Computed properties of MgFeSn2H6 (Amm2)

This crystal was built from MgCoSn2H6 (Amm2; itself made from ZrCoH3 by substitution) by replacing Co by Fe.

We optimised the atoms and lattice with plane-wave PBE in GPAW, keeping the symmetry. For comparison we relaxed it with the machine-learned potential MACE-MPA-0.

Computing times, on virtual CPUs of a shared server
Method | k-points | One run
PBE (GPAW) | 6×11×11 | 5.8 min on 8 CPUs
MACE-MPA-0 | n/a | under 1 s on 1 CPU
One run is the wall time to compute the 10-atom cell from scratch, at fixed geometry with those k-points, plus any analysis of its bands, orbitals and charges, which differs between methods.

A machine-learned potential finds that this structure, once disturbed, distorts and gains at least 132 meV per atom. The density of states is a broadened average over interpolated bands, and can be 20% or more from the value at the Fermi level itself. The spins were started parallel, and another order may lie lower.

The crystal is orthorhombic (Amm2). Its primitive cell in extended XYZ format, in Å:
10
Lattice="5.3593 0 0 0 1.6095 6.8717 0 -1.6095 6.8717" pbc="T T T"
H 2.68 0 5.763
H 2.254 0 11.353
H 3.105 0 11.353
H 4.058 0 3.118
H 1.301 0 3.118
H 0 0 8.115
Mg 0 0 0.211
Fe 2.68 0 12.975
Sn 0 0 4.416
Sn 2.68 0 8.293

Method | Formation energy (eV/atom) | Spin moment per atom (μB) | Volume per atom (Å³) | Density of states at E_F (states/eV per atom)
PBE | 0.303 | 0.15 | 11.85 | 0.25
MACE-MPA-0 | 0.212 | n/a | 12.60 | n/a

It has no band gap in PBE.

At 0 K, MACE-MPA-0 finds it unstable, with imaginary vibration at the zone centre (down to 420i cm⁻¹). In PBE it is unstable against its elements.